Computed properties of Ba3CoV2O9 (P-3m1)

This crystal was modelled from Ba3CoNb2O9 (P-3m1) by replacing Nb by V.

How was it computed?
Structure relaxed by r2SCAN in the program VASP. Also run on that structure: the hybrid HSE06 (VASP). Relaxed separately: PBEsol (VASP).

Computing times, on virtual CPUs of a shared AMD EPYC server
Method | k-points | One run
r2SCAN (VASP) | 6×6×4 | not given
r2SCAN (GPAW) | 6×6×4 | 7.5 min on 8 CPUs
PBEsol (VASP) | 6×6×4 | not given
v2-sregTM (VASP) | 6×6×4 | not given
HSE06 (VASP) | 3×3×3 | not given
PBEsol+DMFT (w2dynamics) | 8×8×6 | not given
One run is the wall time to compute the 15-atom cell from scratch, at fixed geometry with those k-points, plus any analysis of its bands, orbitals and charges, which differs between methods. DMFT's k-points and times are for primitive cells, which can have fewer atoms, and one run covers its bands and all the iterations of its loop.

A machine-learned potential finds that this structure, once disturbed, distorts and gains at least 17 meV per atom. The density of states is a broadened average over interpolated bands, and can be 20% or more from the value at the Fermi level itself. The spins were started parallel, and another order may lie lower.

Where are the atoms?
The crystal is trigonal (P-3m1). Its primitive cell in fractional coordinates:
a, b, c = 5.604, 5.604, 6.885 Å; α, β, γ = 90°, 90°, 120°
O 0.5 0 0
O 0 0.5 0
O 0.5 0.5 0
O 0.1759 0.8241 0.6787
O 0.8241 0.1759 0.3213
O 0.1759 0.3518 0.6787
O 0.8241 0.6482 0.3213
O 0.6482 0.8241 0.6787
O 0.3518 0.1759 0.3213
Co 0 0 0.5
V 0.3333 0.6667 0.8208
V 0.6667 0.3333 0.1792
Ba 0 0 0
Ba 0.3333 0.6667 0.3261
Ba 0.6667 0.3333 0.6739

What does the calculation predict?
Property | r2SCAN | HSE06 | PBEsol
Band gap (eV) | 0.36 | 1.69 | 0.00
Formation energy (eV/atom) | −2.769 | n/a | −2.568
Spin moment per atom (μB) | 0.20 | 0.20 | 0.20
Volume per atom (Å³) | 12.48 | n/a | 12.09
Density of states within 0.4 eV of E_F (states/eV per atom) | n/a | n/a | 0.21

In r2SCAN the valence edge is mainly Co d and O p; the conduction edge is mainly V d and Co d. In GPAW, r2SCAN gives a band gap of 0.00 eV. Dynamical mean-field theory (PBEsol+DMFT in w2dynamics; U = 8.1 eV and J = 0.88 eV on Co d; U = 5.8 eV and J = 0.64 eV on V d; a static U of 8 eV on O p) describes the paramagnet at 600 K. Such results depend on U and J, and a gap is typically 0.6 eV off. The paramagnet is an insulator, whose states are 65% Co and V d just below the gap and 79% just above. It has a gap of about 1.5 eV and unscreened d moments of up to 2.8 μB.

What is known of its stability?
At 0 K, the machine-learned potential PET-OMat-S finds it unstable, with imaginary vibration at the zone centre (down to 262i cm⁻¹).